Cubic Ir3RhAl4 from first principles

This crystal was derived from RuAl (Pm-3m) by replacing 25% of the Ru by Rh in an ordered pattern, then replacing Ru by Ir.

The geometry is from PBE (VASP, 450 eV cutoff) under symmetry constraints. Values from the machine-learned potential PET-OMat-S and r2SCAN (VASP) follow a separate relaxation.

Computing times, on virtual CPUs of a shared server
Method | k-points | One run
PBE (VASP) | 9×9×9 | 47 s on 1 CPU
r2SCAN (VASP) | 9×9×9 | 3.1 min on 1 CPU
PET-OMat-S | n/a | under 1 s on 1 CPU
One run is the wall time to compute the 8-atom cell from scratch, at fixed geometry with those k-points, plus any analysis of its bands, orbitals and charges, which differs between methods.

The density of states is a broadened average over interpolated bands, and can be 20% or more from the value at the Fermi level itself. The orbitals' densities at the program's own Fermi level add up to more than the PBE density of states. Two such values in three are over 10% too low, and some by half.

Property | PBE | PET-OMat-S | r2SCAN
Formation energy (eV/atom) | −0.979 | −0.989 | −1.094
Volume per atom (Å³) | 13.67 | 13.65 | 13.37
Bulk modulus (GPa) | 222 | 218 | n/a
Density of states at E_F (states/eV per atom) | 0.28 | n/a | 0.23
Shear modulus (GPa) | 103 | 100 | n/a
Debye temperature from elasticity (K) | 408 | 403 | n/a
Highest phonon at Γ (cm⁻¹) | 335 | 336 | n/a

It has no band gap in PBE, and the states at the Fermi level are mainly Ir d and Rh d.

At 0 K, PBE finds no imaginary vibration at the zone centre.

{"space_group": "Im-3m (No. 229)", "abc_angstrom": [6.025, 6.025, 6.025], "angles": [90, 90, 90], "sites": [["Al", "8c", 0.25, 0.25, 0.25], ["Rh", "2a", 0, 0, 0], ["Ir", "6b", 0, 0, 0.5]]}